MoCuFeAl (P4mm)

This crystal was derived from MoMnFeAl (P4mm) by replacing Mn by Cu.

Method
The geometry is from r2SCAN (our DFT code, 500 eV cutoff) under symmetry constraints. Single-point runs followed with the hybrid HSE06 (our DFT code). Values from PBEsol (VASP) and the machine-learned potential SevenNet-0 follow a separate relaxation.

Computing times, on virtual CPUs of a shared Intel Xeon server
Method | k-points | One run
r2SCAN (our DFT code) | 13×13×7 | 1.7 min on 1 CPU
r2SCAN (VASP) | 13×13×7 | not given
PBEsol (VASP) | 13×13×7 | not given
mBEEF (VASP) | 13×13×7 | not given
HSE06 (our DFT code) | 11×11×6 | 1.8 min on 4 CPUs
RPA@PBEsol (VASP) | n/a | not given
SevenNet-0 | n/a | under 1 s on 1 CPU
PBEsol+DMFT (w2dynamics) | 22×22×10 | not given
One run is the wall time to compute the 4-atom cell from scratch, at fixed geometry with those k-points, plus any analysis of its bands, orbitals and charges, which differs between methods. The RPA's time for a cell covers about twenty starts of its program, on the primitive cell and several k-meshes, which count as one run. DMFT's k-points and times are for primitive cells, which can have fewer atoms, and one run covers its bands and all the iterations of its loop.

The properties listed below are for a state with no moment on Fe. The Fermi velocity is from interpolated bands, which at times puts it 10 to 20% too low. HSE06 tends to make a metal's bands too wide and its moments too large, so a GGA is often nearer to measurement. The density of states is a broadened average over interpolated bands, and can be 20% or more from the value at the Fermi level itself.

Structure
The crystal is tetragonal (P4mm). Its primitive cell in POSCAR format:
MoCuFeAl
1.0
0 0 2.7836
-2.7836 0 0
0 -6.5269 0
Al Cu Fe Mo
1 1 1 1
Direct
0 0 0.5067
0.5 0.5 0.2652
0.5 0.5 0.7301
0 0 0.9703

Properties
Property | Method and value
Formation energy (eV/atom) | r2SCAN gives 0.023, PBEsol gives −0.125, SevenNet-0 gives −0.186
Volume per atom (Å³) | r2SCAN gives 12.64, PBEsol gives 12.55, SevenNet-0 gives 12.65
Bulk modulus (GPa) | SevenNet-0 gives 189
Density of states at E_F (states/eV per atom) | r2SCAN gives 0.58, HSE06 gives 0.37, PBEsol gives 0.65
Mean Fermi velocity (10⁵ m/s) | r2SCAN gives 3.4, HSE06 gives 4.9, PBEsol gives 3.1

It has no band gap in r2SCAN, and the states at the Fermi level are mainly Mo d and Fe d. It has none in HSE06 either. Dynamical mean-field theory (PBEsol+DMFT in w2dynamics; U = 6.6 eV and J = 0.82 eV on Fe d; U = 3.2 eV and J = 0.53 eV on Mo d) describes the paramagnet at 600 K. Such results depend on U and J. The paramagnet is a Fermi liquid. It has a mass enhancement of 1.2 and no large unscreened d moment.

Stability
At 0 K, SevenNet-0 finds no imaginary vibration in a supercell of 16 atoms. In r2SCAN it is unstable against its elements. The RPA's numerical error is about 5 meV per atom in a crystal with a clear gap and 15 in one without (40 in a magnetic metal), or at times three times that, so it doesn't resolve smaller differences. Its formation energies count from magnetic elements whose own energies can be 0.1 to 0.2 eV per atom off. In RPA@PBEsol (VASP), at the r2SCAN geometry and so with some strain energy, this crystal's formation energy from the elements is −0.042 eV/atom.